Ti3C2As (P63/mmc)

The starting structure is a calculated one, made by putting other elements into a structure from the Materials Project or the Crystallography Open Database and relaxing it with the learned potential PET-OMat.

How was it computed?
The DFT code relaxed the cell in r2SCAN, with the DFT code's soft PAW datasets, plane waves to 500 eV, Gaussian smearing of 0.1 eV. A copy was also relaxed with the hybrid HSE06.

Computing times, on virtual CPUs of a shared AMD EPYC server
Method | k-points | One run
r2SCAN | 13×13×2 | 60 s on 1 CPU
r2SCAN+D3(BJ) | 13×13×2 | 38 s on 1 CPU
HSE06 | 12×12×2 | 42 s on 8 CPUs
One run is the wall time to compute the 12-atom cell from scratch, at fixed geometry with those k-points, plus any analysis of its bands, orbitals and charges, which differs between methods.

The formation energy's elemental references include diamond-cubic C. The resistivity is only the part that phonons cause in a perfect, ordered crystal, by the Boltzmann equation with harmonic phonons and no thermal expansion. In tests, half of 74 compounds measured 1.1 to 2 times r2SCAN's value, or 1.2 to 2.1 times PBEsol's, in part from their defects. A quarter measured more, carbides often several times as much, and a few about a third less than was computed. The mean over directions is the inverse of the mean conductivity, and is near a polycrystal's value. HSE06 tends to make a metal's bands too wide and its moments too large, so a GGA is often nearer to measurement.

What does the calculation predict?
Property | r2SCAN | HSE06
Formation energy (eV/atom) | −1.060 | −1.050
Volume per atom (Å³) | 12.19 | 11.97
Resistivity from phonons at 300 K (mean over directions), in μΩ cm | 50.1 | n/a

It has no band gap in r2SCAN, and the states at the Fermi level are mainly Ti d. It has none in HSE06 either.

What is known of its stability?
At 0 K, r2SCAN finds no imaginary vibration in a supercell of 600 atoms.

Where are the atoms?
The crystal is hexagonal (P63/mmc). Its primitive cell in POSCAR format:
Ti3C2As
1.0
3.1576 0 0
-1.5788 2.7346 0
0 0 16.9344
C Ti As
4 6 2
Direct
0.3333 0.6667 0.575
0.6667 0.3333 0.425
0.6667 0.3333 0.075
0.3333 0.6667 0.925
0 0 0
0 0 0.5
0.3333 0.6667 0.1386
0.6667 0.3333 0.8614
0.6667 0.3333 0.6386
0.3333 0.6667 0.3614
0 0 0.25
0 0 0.75